Computed properties of MnS2 (Pnma)

The starting structure is that of MnO2 (Pnma), with O replaced by S.

How was it computed?
Quantum ESPRESSO relaxed the cell in PBEsol, with GBRV 1.5 ultrasoft PBEsol pseudopotentials, cutoffs of 40 Ry for the orbitals and 320 Ry for the density, and Gaussian smearing of 0.1 eV. A copy was also relaxed with the machine-learned potential PET-OMat-S.

Computing times, on virtual CPUs of a shared server
Method | k-points | One run
PBEsol (Quantum ESPRESSO) | 3×9×6 | 4.1 min on 8 CPUs
PET-OMat-S | n/a | under 1 s on 1 CPU
One run is the wall time to compute the 12-atom cell from scratch, at fixed geometry with those k-points, plus any analysis of its bands, orbitals and charges, which differs between methods.

The density of states is a broadened average over interpolated bands, and can be 20% or more from the value at the Fermi level itself. The formation energy's elemental references include antiferromagnetic fcc Mn and the S8 molecule. Bulk MnS2 was computed with one antiparallel order, which can lower its symmetry. At its relaxed geometry under PBEsol, the parallel order ends about 110 meV per magnetic atom higher, and no other order was tried.

Where are the atoms?
The crystal is orthorhombic (Pnma). Its primitive cell in extended XYZ format, in Å:
12
Lattice="-11.4477 0 0 0 -3.2611 0 0 0 5.0208" pbc="T T T"
S -9.149 -2.446 3.993
S -2.299 -0.815 1.028
S -8.023 -0.815 1.483
S -3.425 -2.446 3.538
S -10.905 -2.446 1.368
S -0.543 -0.815 3.653
S -5.181 -2.446 1.143
S -6.266 -0.815 3.878
Mn -7.26 -2.446 0.137
Mn -4.188 -0.815 4.884
Mn -9.911 -0.815 2.647
Mn -1.536 -2.446 2.373

What does the calculation predict?
Formation energy (eV/atom): PBEsol gives −0.593, PET-OMat-S gives −0.520
Volume per atom (Å³): PBEsol gives 15.62, PET-OMat-S gives 17.43
Bulk modulus (GPa): PET-OMat-S gives 52
Density of states within 0.4 eV of E_F (states/eV per atom): PBEsol gives 0.48

It has no band gap in PBEsol, and the states at the Fermi level are mainly Mn d and S p.

What has been measured?
A sample of this composition has been made, with a cell that fits Pa-3 (Kimber et al., 2014).

What is known of its stability?
At 0 K, PET-OMat-S finds no imaginary vibration in a supercell of 48 atoms.